Relaxed structures: SiC

The amount of P in SiC was varied, by putting it in place of one Si atom (site 7 of 7) in cells of 28 and 14 atoms. In each cell the atoms and the lattice relaxed.

SiC (Cm), relaxed in r2SCAN+rVV10:
{"group": "Cm", "cell": {"a": 23.014, "b": 2.995, "c": 4.348, "beta": 100.48}, "sites": [["C", "2a", 0.0041, 0, 0.5234], ["C", "2a", 0.0782, 0.5, 0.0987], ["C", "2a", 0.1349, 0, 0.5846], ["C", "2a", 0.1358, 0.5, 0.3709], ["C", "2a", 0.1917, 0.5, 0.205], ["C", "2a", 0.3678, 0.5, 0.3898], ["C", "2a", 0.4396, 0, 0.9579], ["Si", "2a", 0.0074, 0.5, 0.2715], ["Si", "2a", 0.073, 0, 0.8258], ["Si", "2a", 0.1938, 0, 0.9472], ["Si", "2a", 0.2798, 0.5, 0.4034], ["Si", "2a", 0.2845, 0, 0.8168], ["Si", "2a", 0.3738, 0, 0.1497], ["Si", "2a", 0.4357, 0.5, 0.7051]]}

SiC (Cm), relaxed in HISS:
{"group": "Cm", "cell": {"a": 22.835, "b": 2.971, "c": 4.329, "beta": 100.52}, "sites": [["C", "2a", 0.0605, 0.5, 0.042], ["C", "2a", 0.1326, 0, 0.6109], ["C", "2a", 0.3081, 0, 0.7946], ["C", "2a", 0.364, 0, 0.6276], ["C", "2a", 0.365, 0.5, 0.4173], ["C", "2a", 0.4214, 0, 0.9004], ["C", "2a", 0.496, 0.5, 0.4765], ["Si", "2a", 0.0645, 0, 0.2952], ["Si", "2a", 0.1263, 0.5, 0.8501], ["Si", "2a", 0.2155, 0.5, 0.1849], ["Si", "2a", 0.2204, 0, 0.5952], ["Si", "2a", 0.3062, 0.5, 0.0525], ["Si", "2a", 0.4269, 0.5, 0.1742], ["Si", "2a", 0.4925, 0, 0.7286]]}

P substituting for Si (site 7 of 7) in SiC (Cm), 7.14% P, relaxed in r2SCAN:
28
Lattice="-0.8666 -2.9758 4.1988 0.8667 -2.9752 -4.1983 10.8826 1.4873 4.3424" pbc="T T T"
Si 2.32 -2.977 -2.841
C 0.545 -2.975 -2.188
C 3.414 -2.978 -1.297
Si 0.41 -4.478 -1.066
Si 0.404 -1.472 -1.069
C 3.242 -1.486 -0.394
C 1.767 -1.492 0.245
C 1.777 -4.459 0.253
C 4.305 -4.464 0.789
C 4.284 -1.486 0.771
Si 6.292 -1.481 0.769
P 10.154 -1.487 0.857
Si 1.444 -2.973 1.364
C 8.57 -1.486 1.587
Si 4.155 -2.974 1.903
Si 4.156 -0.002 1.908
C -0.304 -2.975 2.029
Si 8.274 -2.981 2.611
Si 8.269 0.005 2.616
C 2.553 -2.971 2.901
Si 6.041 -2.933 3.179
Si 6.034 -0.042 3.201
C 2.389 -1.489 3.81
C 9.555 -3.02 4.03
C 9.552 0.044 4.031
Si 5.532 -1.503 5.01
Si 9.238 -1.488 5.057
C 7.525 -1.49 5.75

P substituting for Si (site 7 of 7) in SiC (Cm), 7.14% P, relaxed in PBEsol:
28
Lattice="-0.8714 -2.9606 4.2031 0.8716 -2.9612 -4.2035 10.8225 1.4804 4.3225" pbc="T T T"
Si 2.318 -2.963 -2.85
C 0.534 -2.961 -2.205
C 3.4 -2.963 -1.288
Si 0.415 -4.456 -1.071
Si 0.409 -1.466 -1.073
C 3.239 -1.479 -0.402
C 1.788 -4.437 0.242
C 1.78 -1.485 0.236
C 4.289 -4.442 0.774
C 4.273 -1.48 0.762
Si 6.309 -1.474 0.806
P 10.092 -1.48 0.82
Si 1.442 -2.959 1.361
C 8.483 -1.479 1.535
Si 4.131 -2.959 1.903
Si 4.13 -0.002 1.906
C -0.309 -2.96 2.018
Si 8.22 -2.967 2.593
Si 8.215 0.006 2.598
C 2.536 -2.958 2.916
Si 6.002 -2.93 3.19
Si 5.996 -0.033 3.206
C 2.378 -1.482 3.805
C 9.501 -3.005 4
C 9.497 0.045 4.001
Si 5.488 -1.49 5.027
Si 9.173 -1.481 5.031
C 7.452 -1.482 5.716

P substituting for Si (site 7 of 7) in SiC (Cm), 7.14% P, relaxed in r2SCAN+rVV10:
28
Lattice="-0.8667 -2.9714 4.196 0.8666 -2.9708 -4.1956 10.8614 1.4854 4.3352" pbc="T T T"
Si 2.317 -2.973 -2.84
C 0.542 -2.971 -2.189
C 3.409 -2.974 -1.296
Si 0.41 -4.471 -1.066
Si 0.404 -1.47 -1.068
C 3.239 -1.484 -0.396
C 1.766 -1.49 0.244
C 1.775 -4.452 0.252
C 4.3 -4.458 0.786
C 4.28 -1.484 0.769
Si 6.292 -1.478 0.774
P 10.132 -1.484 0.85
Si 1.441 -2.969 1.362
C 8.544 -1.483 1.576
Si 4.148 -2.969 1.901
Si 4.148 -0.002 1.906
C -0.306 -2.971 2.026
Si 8.255 -2.976 2.607
Si 8.25 0.005 2.612
C 2.548 -2.967 2.899
Si 6.027 -2.931 3.178
Si 6.02 -0.039 3.201
C 2.385 -1.487 3.805
C 9.536 -3.015 4.022
C 9.532 0.044 4.023
Si 5.521 -1.501 5.007
Si 9.217 -1.486 5.048
C 7.505 -1.488 5.74

P substituting for Si (site 7 of 7) in SiC (Cm), 7.14% P, relaxed in HSE06:
28
Lattice="-0.8694 -2.9617 4.2024 0.8691 -2.9599 -4.2013 10.7938 1.4802 4.3206" pbc="T T T"
Si 2.313 -2.962 -2.846
C 0.536 -2.96 -2.198
C 3.392 -2.962 -1.291
Si 0.412 -4.455 -1.068
Si 0.403 -1.465 -1.071
C 3.227 -1.478 -0.402
C 1.78 -4.437 0.248
C 1.765 -1.484 0.239
C 4.29 -4.444 0.779
C 4.259 -1.478 0.767
Si 6.284 -1.465 0.81
P 10.067 -1.478 0.829
Si 1.433 -2.958 1.362
C 8.476 -1.476 1.553
Si 4.123 -2.96 1.897
Si 4.125 -0.001 1.906
C -0.316 -2.961 2.024
Si 8.199 -2.966 2.593
Si 8.189 0.006 2.602
C 2.529 -2.959 2.909
Si 5.988 -2.942 3.177
Si 5.977 -0.014 3.214
C 2.377 -1.483 3.801
C 9.473 -3.006 4.006
C 9.467 0.046 4.008
Si 5.491 -1.51 4.96
Si 9.142 -1.481 5.031
C 7.424 -1.484 5.721

P substituting for Si (site 7 of 7) in SiC (Cm), 7.14% P, relaxed in HISS:
28
Lattice="-0.8648 -2.9516 4.1845 0.8639 -2.9488 -4.1827 10.7379 1.4754 4.3026" pbc="T T T"
Si 2.303 -2.951 -2.832
C 0.538 -2.948 -2.185
C 3.377 -2.95 -1.286
Si 0.409 -4.438 -1.063
Si 0.397 -1.46 -1.066
C 3.207 -1.473 -0.401
C 1.771 -4.422 0.249
C 1.749 -1.479 0.239
C 4.278 -4.429 0.778
C 4.234 -1.472 0.767
Si 6.238 -1.459 0.814
P 10.017 -1.472 0.832
Si 1.423 -2.947 1.356
C 8.447 -1.47 1.561
Si 4.104 -2.95 1.886
Si 4.108 0 1.899
C -0.319 -2.951 2.018
Si 8.155 -2.955 2.582
Si 8.143 0.007 2.592
C 2.516 -2.95 2.894
Si 5.958 -2.94 3.163
Si 5.946 0.002 3.208
C 2.369 -1.478 3.783
C 9.422 -2.996 3.993
C 9.415 0.048 3.995
Si 5.471 -1.513 4.895
Si 9.089 -1.475 5.009
C 7.376 -1.479 5.7

P substituting for Si (site 7 of 7) in SiC (Cm), 14.3% P, relaxed in r2SCAN:
14
Lattice="0 2.962 0 -0.8497 0 4.141 11.2367 -1.481 4.4001" pbc="T T T"
Si 1.515 0 1.365
Si 4.246 0 1.926
C -0.259 0 2
C 2.618 0 2.887
Si 6.251 0 3.101
Si -0.42 1.481 3.117
C 2.437 1.481 3.78
C 9.918 0 4.139
C 0.962 1.481 4.401
C 3.486 1.481 4.926
Si 5.448 1.481 4.901
P 9.652 1.481 5.162
C 8.102 1.481 5.839
Si 7.731 0 6.808

P substituting for Si (site 7 of 7) in SiC (Cm), 14.3% P, relaxed in PBEsol:
14
Lattice="0 2.9507 0 -0.8614 0 4.1371 11.1586 -1.4754 4.3484" pbc="T T T"
Si 1.507 0 1.356
Si 4.22 0 1.925
C -0.276 0 1.976
C 2.595 0 2.896
Si 6.21 0 3.121
Si -0.431 1.475 3.102
C 2.419 1.475 3.769
C 9.839 0 4.067
C 0.957 1.475 4.382
C 3.458 1.475 4.913
Si 5.435 1.475 4.928
P 9.565 1.475 5.088
C 7.993 1.475 5.747
Si 7.646 0 6.747

P substituting for Si (site 7 of 7) in SiC (Cm), 14.3% P, relaxed in r2SCAN+rVV10:
14
Lattice="0 2.9582 0 -0.8514 0 4.135 11.2165 -1.4791 4.3851" pbc="T T T"
Si 1.512 0 1.361
Si 4.24 0 1.925
C -0.262 0 1.994
C 2.612 0 2.884
Si 6.241 0 3.101
Si -0.422 1.479 3.11
C 2.432 1.479 3.773
C 9.899 0 4.12
C 0.959 1.479 4.393
C 3.48 1.479 4.919
Si 5.443 1.479 4.898
P 9.63 1.479 5.142
C 8.078 1.479 5.814
Si 7.711 0 6.788

P substituting for Si (site 7 of 7) in SiC (Cm), 14.3% P, relaxed in HSE06:
14
Lattice="0 2.9499 0 -0.8542 0 4.1308 11.1848 -1.4749 4.3665" pbc="T T T"
Si 1.511 0 1.358
Si 4.226 0 1.922
C -0.265 0 1.984
C 2.601 0 2.889
Si 6.224 0 3.105
Si -0.425 1.475 3.103
C 2.422 1.475 3.764
C 9.869 0 4.099
C 0.958 1.475 4.382
C 3.462 1.475 4.909
Si 5.423 1.475 4.899
P 9.601 1.475 5.118
C 8.051 1.475 5.788
Si 7.683 0 6.761

P substituting for Si (site 7 of 7) in SiC (Cm), 14.3% P, relaxed in HISS:
14
Lattice="0 2.9359 0 -0.8472 0 4.1107 11.1552 -1.468 4.358" pbc="T T T"
Si 1.507 0 1.353
Si 4.213 0 1.913
C -0.259 0 1.978
C 2.594 0 2.875
Si 6.207 0 3.087
Si -0.42 1.468 3.089
C 2.414 1.468 3.745
C 9.848 0 4.099
C 0.955 1.468 4.363
C 3.451 1.468 4.888
Si 5.396 1.468 4.868
P 9.584 1.468 5.11
C 8.052 1.468 5.787
Si 7.672 0 6.742
